ZrNb4AlN6 (P3m1)

ZrNb4AlN6 was modelled from TiNb4VN6 (P3m1; itself made from NbN by substitution) by replacing Ti by Ru, then replacing Ru by Zr, then replacing V by Al.

VASP relaxed the cell in PBEsol, with PBE PAW potentials (N, Al, Zr_sv, Nb_sv), a 520 eV cutoff, Gaussian smearing of 0.1 eV. A copy was also relaxed with the machine-learned potential PET-OMat-S.

Computing times, on virtual CPUs of a shared server
Method | k-points | One run
PBEsol (VASP) | 13×13×2 | 2.9 min on 2 CPUs
PET-OMat-S | n/a | under 1 s on 1 CPU
One run is the wall time to compute the 12-atom cell from scratch, at fixed geometry with those k-points, plus any analysis of its bands, orbitals and charges, which differs between methods.

A machine-learned potential finds that this structure, once disturbed, distorts and gains at least 28 meV per atom. The density of states is a broadened average over interpolated bands, and can be 20% or more from the value at the Fermi level itself.

Formation energy (eV/atom): PBEsol gives −1.320, PET-OMat-S gives −1.090
Volume per atom (Å³): PBEsol gives 10.40, PET-OMat-S gives 10.82
Bulk modulus (GPa): PET-OMat-S gives 263
Density of states within 0.4 eV of E_F (states/eV per atom): PBEsol gives 0.37

It has no band gap in PBEsol, and the states at the Fermi level are mainly Nb d.

At 0 K, PET-OMat-S finds it unstable, with imaginary vibration in a supercell of 48 atoms (down to 241i cm⁻¹).

The crystal is trigonal (P3m1). Its primitive cell in POSCAR format:
ZrNb4AlN6
1.0
3.0629 0 0
-1.5314 2.6525 0
0 0 15.3668
N Zr Al Nb
6 1 1 4
Direct
0 0 0.0026
0.3333 0.6667 0.1749
0.6667 0.3333 0.319
0 0 0.4942
0.3333 0.6667 0.6698
0.6667 0.3333 0.8399
0.6667 0.3333 0.5806
0 0 0.2482
0.6667 0.3333 0.0827
0.3333 0.6667 0.4126
0 0 0.7537
0.3333 0.6667 0.922